Relaxed structures: Cu

One point defect at a time was put into pure Cu: Cu vacancy; Cu interstitial; H interstitial. The perfect cell has 36 atoms. Its lattice was held, and the atoms relaxed.

A neutral Cu vacancy in Cu (P63/mmc), 36-atom cell, relaxed in PBEsol (VASP):
{"group": "P-6m2", "cell": {"a": 7.575, "c": 8.239}, "sites": [["Cu", "1b", 0, 0, 0.5], ["Cu", "1c", "1/3", "2/3", 0], ["Cu", "1d", "1/3", "2/3", 0.5], ["Cu", "1e", "2/3", "1/3", 0], ["Cu", "1f", "2/3", "1/3", 0.5], ["Cu", "6l", 0.33, 0.0001, 0], ["Cu", "6m", 0.0002, 0.3333, 0.5], ["Cu", "6n", 0.1102, 0.2203, 0.2472], ["Cu", "6n", 0.1107, 0.5554, 0.2489], ["Cu", "6n", 0.4434, 0.2217, 0.2496]]}

A neutral Cu interstitial in Cu (P63/mmc), 36-atom cell, relaxed in PBEsol (VASP):
37
Lattice="7.5751 0 0 -3.7875 6.5602 0 0 0 8.2392" pbc="T T T"
Cu 2.257 1.439 0.689
Cu 5.318 1.439 0.69
Cu 3.787 3.64 1.02
Cu 0 1.41 1.058
Cu -1.245 3.626 1.077
Cu 1.245 3.626 1.077
Cu -2.548 5.801 1.059
Cu 2.548 5.801 1.059
Cu 0 5.903 1.12
Cu 3.786 1.561 2.189
Cu 1.394 0.768 3.038
Cu 6.182 0.768 3.038
Cu 0 2.878 3.107
Cu -1.274 5.036 3.089
Cu 1.275 5.036 3.088
Cu 3.788 5.199 3.105
Cu 2.475 3.059 3.207
Cu 5.1 3.058 3.206
Cu 3.789 0.233 3.791
Cu 0 1.389 5.046
Cu -2.467 5.801 5.116
Cu 2.466 5.801 5.116
Cu 2.498 1.516 5.209
Cu 5.077 1.516 5.21
Cu -1.245 3.583 5.205
Cu 1.244 3.582 5.205
Cu 3.787 3.688 5.169
Cu -0.001 5.543 5.539
Cu 1.2 0.66 7.067
Cu 6.375 0.66 7.067
Cu 3.788 0.728 7.194
Cu 0 2.877 7.247
Cu 2.538 2.967 7.18
Cu 5.036 2.967 7.18
Cu 3.787 5.098 7.204
Cu -1.309 5.077 7.37
Cu 1.309 5.077 7.37

A neutral H interstitial in Cu (P63/mmc), 36-atom cell, relaxed in PBEsol (VASP):
{"group": "P-3m1", "cell": {"a": 7.575, "c": 8.239}, "sites": [["Cu", "6i", 0.1108, 0.5554, 0.8752], ["Cu", "6i", 0.1111, 0.5556, 0.3755], ["Cu", "6i", 0.1112, 0.2225, 0.3757], ["Cu", "6i", 0.1137, 0.2273, 0.8725], ["Cu", "6i", 0.2223, 0.4447, 0.6248], ["Cu", "6i", 0.223, 0.4459, 0.126], ["H", "1a", 0, 0, 0]]}
